Relaxed structures: VTe3

In VTe3 at 1 GPa, every Te atom was replaced by S or Se. Each began in the structure of VTe3, and the atoms and the lattice relaxed at 1 GPa within its symmetry.

VTe3 (Cmcm), at 1 GPa, relaxed in rev-vdW-DF2 (Quantum ESPRESSO):
{"group": "Cmcm", "cell": {"a": 3.526, "b": 12.946, "c": 8.488}, "sites": [["Te", "4c", 0, 0.422, 0.25], ["Te", "8f", 0, 0.1483, 0.0655], ["V", "4c", 0, 0.2357, 0.75]]}

VS3 (Cmcm), at 1 GPa, relaxed in r2SCAN+D3(BJ) (VASP):
{"group": "Cmcm", "cell": {"a": 3.095, "b": 11.561, "c": 7.202}, "sites": [["S", "4c", 0, 0.4069, 0.25], ["S", "8f", 0, 0.1481, 0.0698], ["V", "4c", 0, 0.2423, 0.75]]}

VS3 (Cmcm), at 1 GPa, relaxed in rev-vdW-DF2 (Quantum ESPRESSO):
{"group": "Cmcm", "cell": {"a": 3.089, "b": 11.49, "c": 7.248}, "sites": [["S", "4c", 0, 0.4111, 0.25], ["S", "8f", 0, 0.1482, 0.0682], ["V", "4c", 0, 0.2406, 0.75]]}

VSe3 (Cmcm), at 1 GPa, relaxed in r2SCAN+D3(BJ) (VASP):
{"group": "Cmcm", "cell": {"a": 3.25, "b": 12.127, "c": 7.694}, "sites": [["Se", "4c", 0, 0.4109, 0.25], ["Se", "8f", 0, 0.1476, 0.0686], ["V", "4c", 0, 0.2407, 0.75]]}

VSe3 (Cmcm), at 1 GPa, relaxed in rev-vdW-DF2 (Quantum ESPRESSO):
{"group": "Cmcm", "cell": {"a": 3.249, "b": 12.08, "c": 7.745}, "sites": [["Se", "4c", 0, 0.415, 0.25], ["Se", "8f", 0, 0.1477, 0.0678], ["V", "4c", 0, 0.2388, 0.75]]}
